Ca2Mg3InZn8 (P-4m2)

Ca2Mg3InZn8 was built from CaMg2Zn4 (I4/mmm) by replacing 25% of the Mg by In in an ordered pattern.

Structure relaxed by r2SCAN in the program VASP. Relaxed separately: the machine-learned potential PET-MAD-S 1.6.

Computing times, on virtual CPUs of a shared AMD EPYC server
Method | k-points | One run
r2SCAN (VASP) | 5×4×4 | not given
r2SCAN (GPAW) | 5×4×4 | 28 min on 8 CPUs
MS0 (VASP) | 5×4×4 | not given
PET-MAD-S 1.6 | n/a | under 1 s on 1 CPU
One run is the wall time to compute the 14-atom cell from scratch, at fixed geometry with those k-points, plus any analysis of its bands, orbitals and charges, which differs between methods.

In a related crystal, the density of states within 0.4 eV of E_F still moved on a denser k-mesh. The density of states is a broadened average over interpolated bands, and can be 20% or more from the value at the Fermi level itself.

Method | Formation energy (eV/atom) | Volume per atom (Å³) | Bulk modulus (GPa) | Density of states within 0.4 eV of E_F (states/eV per atom)
r2SCAN | −0.201 | 18.89 | n/a | 0.27
PET-MAD-S 1.6 | −0.235 | 18.96 | 53 | n/a

It has no band gap in r2SCAN, and the states at the Fermi level are mainly Zn p and Zn s.

At 0 K, PET-MAD-S 1.6 finds no imaginary vibration at the zone centre. Its r2SCAN energy of mixing from CaMg2Zn4 and CaIn2Zn4 in the I4/mmm structure is −32 meV/atom.

{"space_group": "P-4m2 (No. 115)", "abc_angstrom": [6.875, 6.875, 5.595], "angles": [90, 90, 90], "sites": [["In", "1a", 0, 0, 0], ["Mg", "1c", 0.5, 0.5, 0.5], ["Mg", "1b", 0.5, 0.5, 0], ["Mg", "1d", 0, 0, 0.5], ["Ca", "2g", 0, 0.5, 0.2123], ["Zn", "8l", 0.3168, 0.1863, 0.281]]}